Relaxed structures: In3NAsSb

In In3NAsSb, one N atom in 5 was replaced by C, P or S. All runs used one cell of 30 atoms, in which the atoms and the lattice relaxed.

C substituting for N in In3NAsSb (Imm2), 1 in 5, relaxed in r2SCAN:
30
Lattice="-8.094 -4.1688 0 -4.047 8.3376 0 6.0705 -2.0844 -9.0335" pbc="T T T"
In -2.023 -4.169 -7.364
In -2.041 0.023 -7.398
In 2.041 4.146 -7.398
In 2 -0.011 -7.323
In -2 4.18 -7.323
As -4.034 -4.161 -5.74
As -4.047 0 -5.735
As -0.051 -0.001 -5.739
As -4.06 4.161 -5.74
As 0.051 4.17 -5.739
In 0.009 -2.088 -4.151
In -8.103 2.088 -4.151
In 0 2.084 -4.152
In -4.056 -2.086 -4.146
In -4.038 2.086 -4.146
N -6.077 -2.072 -3.087
N -2.041 -2.09 -3.097
N -6.053 2.09 -3.097
N -2.017 2.072 -3.087
C -2.024 6.253 -3.112
In -6.072 -4.192 -2.114
In -6.078 0.009 -2.099
In -2.016 -0.009 -2.099
In -6.07 4.169 -2.092
In -2.022 4.192 -2.114
Sb -8.102 -0.011 -0.136
Sb -4.047 0 -0.132
Sb 0.008 0.011 -0.136
Sb -4.032 4.12 -0.137
Sb -8.109 4.217 -0.137

C substituting for N in In3NAsSb (Imm2), 1 in 5, relaxed in PBEsol (doubtful: it relaxed to a cell whose proportions differ from the given one's by over 8%):
30
Lattice="-7.9628 -4.1645 0 -3.9798 8.3258 0 5.9713 -2.0807 -9.0724" pbc="T T T"
In -1.991 -4.164 -7.399
In -2.009 0.025 -7.441
In 1.967 -0.012 -7.353
In 2.01 4.138 -7.441
In -1.967 4.175 -7.353
As -3.981 -0.001 -5.753
As -0.056 -0.004 -5.753
As 0.057 4.167 -5.753
As -3.967 -4.161 -5.748
As -3.995 4.159 -5.748
In -3.988 -2.083 -4.169
In 0.001 -2.084 -4.167
In -7.963 2.082 -4.167
In -3.974 2.082 -4.169
In 0 2.082 -4.179
N -5.978 -2.086 -3.095
N -2.007 -2.079 -3.099
N -5.955 2.078 -3.099
N -1.984 2.084 -3.095
C -1.99 6.245 -3.118
In -5.975 -4.188 -2.151
In -1.988 4.187 -2.151
In -5.976 -0.001 -2.133
In -1.987 0 -2.133
In -5.971 4.162 -2.125
Sb -7.972 -0.014 -0.125
Sb -3.981 -0.001 -0.114
Sb 0.01 0.013 -0.125
Sb -3.959 4.107 -0.124
Sb -7.982 4.217 -0.124

C substituting for N in In3NAsSb (Imm2), 1 in 5, relaxed in HSE06:
30
Lattice="-8.0829 -4.1587 0 -4.0403 8.3153 0 6.0616 -2.0783 -9.0195" pbc="T T T"
In -2.021 -4.158 -7.356
In -2.037 0.021 -7.389
In 2.038 4.137 -7.389
In 1.998 -0.011 -7.317
In -1.998 4.169 -7.317
As -4.029 -4.151 -5.735
As -4.041 0 -5.73
As -0.049 -0.001 -5.734
As -4.054 4.15 -5.735
As 0.049 4.159 -5.734
In -4.051 -2.081 -4.139
In 0.013 -2.083 -4.145
In -8.096 2.082 -4.145
In -4.032 2.08 -4.139
In 0 2.079 -4.146
N -6.068 -2.064 -3.081
N -2.039 -2.085 -3.09
N -6.043 2.084 -3.09
N -2.014 2.063 -3.081
C -2.02 6.237 -3.104
In -6.064 -4.185 -2.106
In -6.07 0.009 -2.09
In -2.012 -0.01 -2.09
In -6.061 4.157 -2.082
In -2.019 4.184 -2.106
Sb -8.091 -0.013 -0.136
Sb -4.041 0 -0.134
Sb 0.009 0.012 -0.136
Sb -4.025 4.11 -0.135
Sb -8.098 4.204 -0.135

P substituting for N in In3NAsSb (Imm2), 1 in 5, relaxed in r2SCAN:
30
Lattice="-8.4064 -4.2161 0 -4.2038 8.433 0 6.3051 -2.1085 -8.8474" pbc="T T T"
In -2.167 0.041 -7.274
In 2.167 4.175 -7.274
In -2.101 -4.216 -7.221
In 2.05 -0.057 -7.165
In -2.05 4.274 -7.165
As -4.197 -4.179 -5.664
As -0.093 0.011 -5.666
As -4.21 4.179 -5.664
As 0.092 4.206 -5.666
As -4.203 0 -5.628
In -0.259 -2.124 -4.161
In -8.148 2.124 -4.161
In -4.261 -2.106 -4.055
In -4.145 2.106 -4.055
In 0 2.108 -4.072
N -6.332 -1.982 -3.05
N -2.074 1.982 -3.05
N -2.208 -2.145 -3.049
N -6.198 2.145 -3.049
P -2.102 6.325 -2.962
In -2.113 -0.08 -2.029
In -6.293 0.08 -2.029
In -6.305 4.217 -2.012
In -6.319 -3.869 -1.846
In -2.087 3.869 -1.846
Sb -8.344 -0.012 -0.154
Sb -4.203 0 -0.19
Sb -0.063 0.012 -0.154
Sb -4.237 4.128 -0.142
Sb -8.374 4.306 -0.142

P substituting for N in In3NAsSb (Imm2), 1 in 5, relaxed in PBEsol (doubtful: it relaxed to a cell whose proportions differ from the given one's by over 8%):
30
Lattice="-8.3281 -4.2005 0 -4.1619 8.3964 0 6.245 -2.0979 -8.855" pbc="T T T"
In -2.148 0.043 -7.283
In 2.149 4.155 -7.283
In -2.083 -4.199 -7.225
In 2.028 -0.061 -7.171
In -2.027 4.26 -7.171
As -4.161 -4.165 -5.665
As -0.094 0.01 -5.667
As -4.166 4.163 -5.665
As 0.095 4.189 -5.667
As -4.164 -0.001 -5.629
In -0.247 -2.114 -4.158
In -8.08 2.112 -4.158
In -4.225 -2.099 -4.06
In -4.102 2.097 -4.06
In 0 2.099 -4.075
N -2.19 -2.139 -3.053
N -6.274 -1.969 -3.053
N -2.053 1.967 -3.053
N -6.137 2.137 -3.053
P -2.081 6.298 -2.933
In -2.096 -0.087 -2.054
In -6.231 0.085 -2.054
In -6.245 4.197 -2.039
In -6.264 -3.84 -1.848
In -2.063 3.838 -1.848
Sb -4.164 -0.001 -0.188
Sb -8.251 -0.013 -0.148
Sb -0.076 0.011 -0.148
Sb -4.205 4.104 -0.139
Sb -8.284 4.29 -0.139

P substituting for N in In3NAsSb (Imm2), 1 in 5, relaxed in HSE06:
30
Lattice="-8.3889 -4.209 0 -4.1921 8.413 0 6.2905 -2.102 -8.8434" pbc="T T T"
In -2.162 0.044 -7.273
In 2.163 4.163 -7.273
In -2.098 -4.207 -7.223
In 2.046 -0.055 -7.166
In -2.045 4.262 -7.166
As -4.187 -4.17 -5.664
As -0.092 0.011 -5.666
As -4.201 4.168 -5.664
As 0.092 4.196 -5.666
As -4.194 -0.001 -5.625
In -0.26 -2.119 -4.16
In -8.128 2.117 -4.16
In -4.249 -2.102 -4.052
In -4.139 2.1 -4.052
In 0 2.103 -4.07
N -2.202 -2.138 -3.043
N -6.317 -1.98 -3.043
N -2.071 1.978 -3.043
N -6.186 2.136 -3.043
P -2.096 6.31 -2.962
In -2.107 -0.077 -2.021
In -6.281 0.075 -2.021
In -6.29 4.206 -2.008
In -6.306 -3.862 -1.845
In -2.082 3.86 -1.845
Sb -8.33 -0.011 -0.154
Sb -4.194 -0.001 -0.188
Sb -0.058 0.009 -0.154
Sb -4.227 4.116 -0.146
Sb -8.353 4.295 -0.146

S substituting for N in In3NAsSb (Imm2), 1 in 5, relaxed in r2SCAN:
30
Lattice="-8.4585 -4.2578 0 -4.2284 8.513 0 6.3434 -2.1276 -8.7642" pbc="T T T"
In -2.115 -4.257 -7.155
In -2.174 0.031 -7.179
In 2.174 4.226 -7.179
In 2.076 -0.052 -7.131
In -2.075 4.309 -7.131
As -4.237 -4.218 -5.598
As -4.229 -0.001 -5.564
As -0.056 0.018 -5.6
As -4.222 4.217 -5.598
As 0.056 4.239 -5.6
In -0.324 -2.142 -4.15
In -8.134 2.141 -4.15
In -4.288 -2.118 -4.002
In -4.171 2.117 -4.002
In 0 2.128 -4.006
N -2.224 -2.159 -3.021
N -6.365 -1.984 -3.028
N -2.093 1.983 -3.028
N -6.234 2.158 -3.021
S -2.114 6.385 -2.928
In -2.137 -0.09 -2.035
In -6.321 0.089 -2.035
In -6.343 4.256 -2.042
In -6.357 -3.791 -1.778
In -2.102 3.79 -1.778
Sb -8.383 0.003 -0.158
Sb -4.229 -0.001 -0.197
Sb -0.076 -0.004 -0.158
Sb -4.286 4.203 -0.15
Sb -8.401 4.309 -0.15

S substituting for N in In3NAsSb (Imm2), 1 in 5, relaxed in PBEsol (doubtful: it relaxed to a cell whose proportions differ from the given one's by over 8%):
30
Lattice="-8.42 -4.2385 0 -4.2089 8.474 0 6.3144 -2.1177 -8.7217" pbc="T T T"
In -2.105 -4.238 -7.119
In 2.065 -0.053 -7.102
In -2.164 0.028 -7.141
In 2.165 4.209 -7.141
In -2.065 4.29 -7.102
As -4.222 -4.199 -5.573
As -0.053 0.018 -5.573
As -4.198 4.197 -5.573
As 0.054 4.219 -5.573
As -4.21 -0.001 -5.532
In -0.31 -2.134 -4.122
In -8.109 2.132 -4.122
In -4.272 -2.112 -3.978
In -4.147 2.11 -3.978
In 0 2.119 -3.981
N -2.216 -2.154 -3.009
N -6.339 -1.969 -3.015
N -2.08 1.968 -3.015
N -6.203 2.153 -3.009
S -2.104 6.356 -2.892
In -2.129 -0.094 -2.038
In -6.291 0.093 -2.038
In -6.314 4.236 -2.044
In -6.329 -3.773 -1.765
In -2.09 3.772 -1.765
Sb -8.334 0.003 -0.157
Sb -4.21 -0.001 -0.205
Sb -0.086 -0.005 -0.157
Sb -4.274 4.188 -0.151
Sb -8.355 4.285 -0.151

S substituting for N in In3NAsSb (Imm2), 1 in 5, relaxed in HSE06:
30
Lattice="-8.4394 -4.2493 0 -4.2187 8.4957 0 6.3291 -2.1232 -8.7667" pbc="T T T"
In -2.11 -4.248 -7.16
In -2.167 0.029 -7.186
In 2.168 4.219 -7.186
In 2.071 -0.051 -7.137
In -2.071 4.299 -7.137
As -4.227 -4.21 -5.6
As -4.22 -0.001 -5.571
As -0.056 0.017 -5.603
As -4.212 4.209 -5.6
As 0.056 4.231 -5.603
In -0.324 -2.138 -4.15
In -8.115 2.137 -4.15
In -4.275 -2.113 -4.004
In -4.164 2.112 -4.004
In 0 2.124 -4.008
N -2.216 -2.152 -3.02
N -6.349 -1.982 -3.024
N -2.09 1.981 -3.024
N -6.223 2.151 -3.02
S -2.109 6.372 -2.926
In -2.134 -0.088 -2.033
In -6.305 0.087 -2.033
In -6.329 4.247 -2.04
In -6.341 -3.778 -1.774
In -2.098 3.777 -1.774
Sb -8.363 0.001 -0.16
Sb -4.22 -0.001 -0.196
Sb -0.076 -0.002 -0.16
Sb -4.277 4.195 -0.151
Sb -8.381 4.3 -0.151
